Relaxed structures: Hg2SSe

In Hg2SSe, every Hg atom was replaced by Mg or Cd. Each began in the structure of Hg2SSe, and the atoms and the lattice relaxed within its symmetry.

Hg2SSe (P3m1), relaxed in revPBE+D3(BJ) (Quantum ESPRESSO):
{"group": "P3m1", "cell": {"a": 4.255, "c": 6.995}, "sites": [["Hg", "1b", "1/3", "2/3", 0.0122], ["Hg", "1c", "2/3", "1/3", 0.4895], ["S", "1b", "1/3", "2/3", 0.3773], ["Se", "1c", "2/3", "1/3", 0.871]]}

Mg2SSe (P3m1), relaxed in revPBE+D3(BJ) (Quantum ESPRESSO):
{"group": "P3m1", "cell": {"a": 4.079, "c": 6.546}, "sites": [["Mg", "1b", "1/3", "2/3", 0.0102], ["Mg", "1c", "2/3", "1/3", 0.4844], ["S", "1b", "1/3", "2/3", 0.3807], ["Se", "1c", "2/3", "1/3", 0.8747]]}

Cd2SSe (P3m1), relaxed in revPBE+D3(BJ) (Quantum ESPRESSO):
{"group": "P3m1", "cell": {"a": 4.22, "c": 6.905}, "sites": [["Cd", "1b", "1/3", "2/3", 0.0113], ["Cd", "1c", "2/3", "1/3", 0.4889], ["S", "1b", "1/3", "2/3", 0.378], ["Se", "1c", "2/3", "1/3", 0.8718]]}

Cd2SSe (P3m1), held on the lattice of Hg2SSe, relaxed in PBEsol (VASP):
{"group": "P3m1", "cell": {"a": 4.251, "c": 6.962}, "sites": [["Cd", "1b", "1/3", "2/3", 0.0106], ["Cd", "1c", "2/3", "1/3", 0.4894], ["S", "1b", "1/3", "2/3", 0.3772], ["Se", "1c", "2/3", "1/3", 0.8728]]}

Cd2SSe (P3m1), held on the lattice of Hg2SSe, relaxed in revPBE+D3(BJ) (Quantum ESPRESSO):
{"group": "P3m1", "cell": {"a": 4.253, "c": 6.998}, "sites": [["Cd", "1b", "1/3", "2/3", 0.0115], ["Cd", "1c", "2/3", "1/3", 0.4899], ["S", "1b", "1/3", "2/3", 0.3769], ["Se", "1c", "2/3", "1/3", 0.8717]]}
